CdHgSiTe4 (Ama2)

This crystal was derived from CdZnSiTe4 (I-4; itself made from CdAl2Te4 by substitution) by rearranging the Zn and Cd atoms into a pattern of space group Ama2, then replacing Zn by Hg.

The geometry is from PBEsol (VASP, 450 eV cutoff) under symmetry constraints. Single-point runs followed with the hybrid HSE06@PBE (GPAW). Values from the machine-learned potential PET-OMAD-S follow a separate relaxation.

Computing times, on virtual CPUs of a shared server
Method | k-points | One run
PBEsol (VASP) | 4×4×3 | not given
GLLB-SC (GPAW) | 4×4×3 | 4 min on 2 CPUs
HSE06@PBE (GPAW) | 2×2×2 | 2.7 min on 4 CPUs
PET-OMAD-S | n/a | under 1 s on 1 CPU
One run is the wall time to compute the 14-atom cell from scratch, at fixed geometry with those k-points, plus any analysis of its bands, orbitals and charges, which differs between methods.

Spin-orbit coupling is left out of the properties listed below, though the crystal holds Hg and Te.

The crystal is orthorhombic (Ama2). Its primitive cell in POSCAR format:
CdHgSiTe4
1.0
-3.2121 3.2121 5.6268
3.2121 -3.2121 5.6268
6.4336 6.4336 0
Si Hg Cd Te
2 2 2 8
Direct
0.9996 0.5003 0.25
0.5003 0.9996 0.75
0.4989 0.4989 0
0.4989 0.4989 0.5
0.0008 0.0008 0.5
0.0008 0.0008 0
0.3987 0.8981 0.9978
0.8981 0.3987 0.4978
0.8567 0.8506 0.25
0.351 0.349 0.75
0.349 0.351 0.25
0.8506 0.8567 0.75
0.3987 0.8981 0.5022
0.8981 0.3987 0.0022

Property | Method and value
Band gap (eV) | PBEsol gives 0.83, HSE06@PBE gives 1.59
Formation energy (eV/atom) | PBEsol gives −0.148, PET-OMAD-S gives −0.141
Volume per atom (Å³) | PBEsol gives 33.22, PET-OMAD-S gives 33.41
Bulk modulus (GPa) | PET-OMAD-S gives 23
Harmonic-mean electron mass (m_e) | PBEsol gives 0.114
Harmonic-mean hole mass (m_e) | PBEsol gives 0.22

In PBEsol the gap is direct; the valence edge is mainly Te p; the conduction edge is mainly Hg s, Te p and Te s.

At 0 K, PET-OMAD-S finds no imaginary vibration in a supercell of 56 atoms.